Computed properties of AgAlTe2O8 (P2/c)

AgAlTe2O8 was derived from AgInW2O8 (P2/c) by replacing In by Al, then replacing W by Te.

Method
r2SCAN: meta-GGA DFT (VASP), gave the structure
PET-MAD-S 1.6: machine-learned potential, relaxed for itself

Computing times, on virtual CPUs of a shared AMD EPYC server
Method | k-points | One run
r2SCAN (VASP) | 3×6×7 | not given
r2SCAN (GPAW) | 3×6×7 | 20 min on 8 CPUs
r2SCAN+rVV10 (VASP) | 3×6×7 | not given
PET-MAD-S 1.6 | n/a | under 1 s on 1 CPU
One run is the wall time to compute the 24-atom cell from scratch, at fixed geometry with those k-points, plus any analysis of its bands, orbitals and charges, which differs between methods.

The density of states is a broadened average over interpolated bands, and can be 20% or more from the value at the Fermi level itself.

Structure
Monoclinic, P2/c (No. 13), with a = 10.076 Å, b = 5.536 Å, c = 5.008 Å, β = 93.2°
O 4g (0.6141, 0.118, 0.098), 4g (0.1590, 0.607, 0.089), 4g (0.1809, 0.097, 0.041), 4g (0.5962, 0.615, 0.086)
Ag 2e (0, 0.327, 1/4)
Al 2f (1/2, 0.354, 1/4)
Te 4g (0.2748, 0.172, 0.728)

Properties
Property | r2SCAN | PET-MAD-S 1.6
Formation energy (eV/atom) | −1.379 | n/a
Volume per atom (Å³) | 11.62 | 11.66
Bulk modulus (GPa) | n/a | 121
Density of states within 0.4 eV of E_F (states/eV per atom) | 0.16 | n/a

It has no band gap in r2SCAN, and the states at the Fermi level are mainly Ag d and O p.

Stability
At 0 K, PET-MAD-S 1.6 finds no imaginary vibration in a supercell of 48 atoms.